Computed properties of WNbMo3 (R3m)

WNbMo3 was modelled from TaNbMo3 (R3m; itself made from Mo by substitution) by replacing Ta by W.

Method
Our DFT code relaxed the cell in r2SCAN, with our DFT code's soft PAW datasets, plane waves to 500 eV, Gaussian smearing of 0.1 eV. A copy was also relaxed with the hybrid HSE06 (our DFT code).

Computing times, on virtual CPUs of a shared AMD EPYC server
Method | k-points | One run
r2SCAN (our DFT code) | 9×9×9 | 51 s on 1 CPU
OFR2 (VASP) | 9×9×9 | not given
LAK (VASP) | 9×9×9 | not given
HSE06 (our DFT code) | 7×7×7 | 43 s on 4 CPUs
One run is the wall time to compute the 5-atom cell from scratch, at fixed geometry with those k-points, plus any analysis of its bands, orbitals and charges, which differs between methods.

The plasma energy is the unscreened one, from the bands' slopes on the Fermi surface, which was sampled on a fine grid of its own, and not on the k-mesh. It is not the plasmon's energy, which is shifted by transitions between bands. Among metals that have been measured, Drude fits to optical data mostly come within 10% of such values for simple and noble metals. They are up to about 40% lower for transition metals and their compounds, and lower still for strongly correlated ones. The mean over directions is a root mean square. Spin-orbit coupling can matter with W: in tests on metals with 5d elements, it lowered the plasma energy by 5% typically and 17% at most. The resistivity is only the part that phonons cause in a perfect, ordered crystal, by the Boltzmann equation with harmonic phonons and no thermal expansion. In tests, half of 74 compounds measured 1.1 to 2 times r2SCAN's value, or 1.2 to 2.1 times PBEsol's, in part from their defects. A quarter measured more, carbides often several times as much, and a few about a third less than was computed. Spin-orbit coupling is left out, and can matter with W: in tests with Ta, W, Re, Ir and Pt, leaving it out put the resistivity 4 to 36% low. The mean over directions is the inverse of the mean conductivity, and is near a polycrystal's value. HSE06 tends to make a metal's bands too wide and its moments too large, so a GGA is often nearer to measurement.

Structure
The crystal is trigonal (R3m). Its primitive cell in POSCAR format:
WNbMo3
1.0
2.2487 1.2983 4.5904
-2.2487 1.2983 4.5904
0 -2.5965 4.5904
Nb Mo W
1 3 1
Direct
0.6007 0.6007 0.6007
0.001 0.001 0.001
0.1986 0.1986 0.1986
0.8017 0.8017 0.8017
0.3981 0.3981 0.3981

Stability
At 0 K, r2SCAN finds no imaginary vibration in a supercell of 320 atoms.

Properties
Formation energy (eV/atom): r2SCAN gives −0.080, HSE06 gives −0.085
Volume per atom (Å³): r2SCAN gives 16.08, HSE06 gives 15.91
Resistivity from phonons at 300 K (mean over directions), in μΩ cm: r2SCAN gives 5.2
Drude plasma energy (mean over directions), in eV: r2SCAN gives 7.23

It has no band gap in r2SCAN. It has none in HSE06 either.